Relaxed structures: BaSc2B2O7

In BaSc2B2O7, every Ba atom was replaced by Sr or Pb. Each began in the structure of BaSc2B2O7, and the atoms and the lattice relaxed within its symmetry.

BaSc2B2O7 (R32), relaxed in r2SCAN (VASP):
{"group": "R32", "cell": {"a": 5.271, "c": 26.629}, "sites": [["B", "6c", 0, 0, 0.2702], ["Ba", "3a", 0, 0, 0], ["O", "3b", 0, 0, 0.5], ["O", "18f", 0.048, 0.608, 0.938], ["Sc", "6c", 0, 0, 0.4287]]}

BaSc2B2O7 (R32), relaxed in r2SCAN+rVV10 (VASP):
{"group": "R32", "cell": {"a": 5.259, "c": 26.532}, "sites": [["B", "6c", 0, 0, 0.2705], ["Ba", "3a", 0, 0, 0], ["O", "3b", 0, 0, 0.5], ["O", "18f", 0.0477, 0.6085, 0.9384], ["Sc", "6c", 0, 0, 0.4285]]}

BaSc2B2O7 (R32), relaxed in LDA (SIESTA):
{"group": "R32", "cell": {"a": 5.215, "c": 25.94}, "sites": [["B", "6c", 0, 0, 0.2713], ["Ba", "3a", 0, 0, 0], ["O", "3b", 0, 0, 0.5], ["O", "18f", 0.0446, 0.6051, 0.9392], ["Sc", "6c", 0, 0, 0.428]]}

SrSc2B2O7 (R32), relaxed in PBE (Quantum ESPRESSO):
{"group": "R32", "cell": {"a": 5.157, "c": 26.221}, "sites": [["B", "6c", 0, 0, 0.271], ["O", "3b", 0, 0, 0.5], ["O", "18f", 0.026, 0.746, 0.272], ["Sc", "6c", 0, 0, 0.4278], ["Sr", "3a", 0, 0, 0]]}

SrSc2B2O7 (R32), relaxed in r2SCAN+rVV10 (VASP):
{"group": "R32", "cell": {"a": 5.122, "c": 26.124}, "sites": [["B", "6c", 0, 0, 0.2719], ["O", "3b", 0, 0, 0.5], ["O", "18f", 0.0249, 0.7445, 0.2727], ["Sc", "6c", 0, 0, 0.4275], ["Sr", "3a", 0, 0, 0]]}

SrSc2B2O7 (R32), relaxed in LDA (SIESTA):
{"group": "R32", "cell": {"a": 5.071, "c": 25.594}, "sites": [["B", "6c", 0, 0, 0.272], ["O", "3b", 0, 0, 0.5], ["O", "18f", 0.0243, 0.7418, 0.2729], ["Sc", "6c", 0, 0, 0.4272], ["Sr", "3a", 0, 0, 0]]}

PbSc2B2O7 (R32), relaxed in PBE (Quantum ESPRESSO):
{"group": "R32", "cell": {"a": 5.203, "c": 26.204}, "sites": [["B", "6c", 0, 0, 0.2705], ["O", "3b", 0, 0, 0.5], ["O", "18f", 0.0308, 0.7512, 0.2712], ["Pb", "3a", 0, 0, 0], ["Sc", "6c", 0, 0, 0.4278]]}

PbSc2B2O7 (R32), relaxed in PBEsol (VASP):
{"group": "R32", "cell": {"a": 5.168, "c": 25.911}, "sites": [["B", "6c", 0, 0, 0.2714], ["O", "3b", 0, 0, 0.5], ["O", "18f", 0.0293, 0.7486, 0.272], ["Pb", "3a", 0, 0, 0], ["Sc", "6c", 0, 0, 0.4273]]}

PbSc2B2O7 (R32), relaxed in r2SCAN+rVV10 (VASP):
{"group": "R32", "cell": {"a": 5.146, "c": 26.037}, "sites": [["B", "6c", 0, 0, 0.2718], ["O", "3b", 0, 0, 0.5], ["O", "18f", 0.0266, 0.7468, 0.2724], ["Pb", "3a", 0, 0, 0], ["Sc", "6c", 0, 0, 0.4273]]}

PbSc2B2O7 (R32), relaxed in LDA (SIESTA):
{"group": "R32", "cell": {"a": 5.13, "c": 25.547}, "sites": [["B", "6c", 0, 0, 0.2719], ["O", "3b", 0, 0, 0.5], ["O", "18f", 0.033, 0.7499, 0.2725], ["Pb", "3a", 0, 0, 0], ["Sc", "6c", 0, 0, 0.4271]]}

SrSc2B2O7 (R32), held on the lattice of BaSc2B2O7, relaxed in r2SCAN (VASP):
{"group": "R32", "cell": {"a": 5.271, "c": 26.629}, "sites": [["B", "6c", 0, 0, 0.2715], ["O", "3b", 0, 0, 0.5], ["O", "18f", 0.0409, 0.7596, 0.2724], ["Sc", "6c", 0, 0, 0.4278], ["Sr", "3a", 0, 0, 0]]}

SrSc2B2O7 (R32), held on the lattice of BaSc2B2O7, relaxed in PBE (Quantum ESPRESSO):
{"group": "R32", "cell": {"a": 5.283, "c": 26.75}, "sites": [["B", "6c", 0, 0, 0.2707], ["O", "3b", 0, 0, 0.5], ["O", "18f", 0.0401, 0.7591, 0.2717], ["Sc", "6c", 0, 0, 0.4282], ["Sr", "3a", 0, 0, 0]]}

SrSc2B2O7 (R32), held on the lattice of BaSc2B2O7, relaxed in PBEsol (VASP):
{"group": "R32", "cell": {"a": 5.252, "c": 26.415}, "sites": [["B", "6c", 0, 0, 0.2715], ["O", "3b", 0, 0, 0.5], ["O", "18f", 0.0391, 0.7569, 0.2724], ["Sc", "6c", 0, 0, 0.4276], ["Sr", "3a", 0, 0, 0]]}

SrSc2B2O7 (R32), held on the lattice of BaSc2B2O7, relaxed in r2SCAN+rVV10 (VASP):
{"group": "R32", "cell": {"a": 5.259, "c": 26.536}, "sites": [["B", "6c", 0, 0, 0.2718], ["O", "3b", 0, 0, 0.5], ["O", "18f", 0.0397, 0.7583, 0.2727], ["Sc", "6c", 0, 0, 0.4276], ["Sr", "3a", 0, 0, 0]]}

SrSc2B2O7 (R32), held on the lattice of BaSc2B2O7, relaxed in LDA (SIESTA):
{"group": "R32", "cell": {"a": 5.214, "c": 25.947}, "sites": [["B", "6c", 0, 0, 0.2723], ["O", "3b", 0, 0, 0.5], ["O", "18f", 0.0405, 0.7567, 0.2732], ["Sc", "6c", 0, 0, 0.4271], ["Sr", "3a", 0, 0, 0]]}
